Nb5Tl (Cmmm)

This crystal was modelled from V5In (Cmmm) by replacing In by Tl, then replacing V by Nb.

The geometry is from r2SCAN (our DFT code, 500 eV cutoff) under symmetry constraints. Values from the hybrid HSE06 (our DFT code), PBEsol (our DFT code) and the hybrid HISS+SOC (our DFT code) follow a separate relaxation.

Computing times, on virtual CPUs of a shared AMD EPYC server
Method | k-points | One run
r2SCAN (our DFT code) | 8×8×11 | 49 s on 1 CPU
r2SCAN (VASP) | 8×8×11 | not given
PBEsol (our DFT code) | 8×8×11 | 38 s on 1 CPU
r2SCAN-L (VASP) | 8×8×11 | not given
rSCAN (VASP) | 8×8×11 | not given
HSE06 (our DFT code) | 7×7×9 | 37 s on 6 CPUs
HISS+SOC (our DFT code) | 7×7×9 | 1.9 min on 16 CPUs
One run is the wall time to compute the 6-atom cell from scratch, at fixed geometry with those k-points, plus any analysis of its bands, orbitals and charges, which differs between methods.

HSE06 tends to make a metal's bands too wide and its moments too large, so a GGA is often nearer to measurement. HISS+SOC tends to make a metal's bands too wide and its moments too large, so a GGA is often nearer to measurement. HISS is a doubly range-separated hybrid on PBE, with exact exchange only at middle range. The density of states is a broadened average over interpolated bands, and can be 20% or more from the value at the Fermi level itself.

{"space_group": "Cmmm (No. 65)", "abc_angstrom": [4.688, 13.698, 3.479], "angles": [90, 90, 90], "sites": [["Nb", "2a", 0, 0, 0], ["Nb", "4i", 0, 0.3223, 0], ["Nb", "4j", 0, 0.1619, 0.5], ["Tl", "2c", 0, 0.5, 0.5]]}

At 0 K, PBEsol finds no imaginary vibration at the zone centre. In r2SCAN it is unstable against its elements.

Formation energy (eV/atom): r2SCAN gives 0.065, HSE06 gives 0.045, PBEsol gives 0.073
Volume per atom (Å³): r2SCAN gives 18.62, HSE06 gives 18.43, PBEsol gives 18.12, HISS+SOC gives 18.34
Density of states within 0.4 eV of E_F (states/eV per atom): r2SCAN gives 0.80, HSE06 gives 0.64, PBEsol gives 0.82, HISS+SOC gives 0.62

It has no band gap in r2SCAN, and the states at the Fermi level are mainly Nb d. It has none in HSE06 or HISS+SOC either.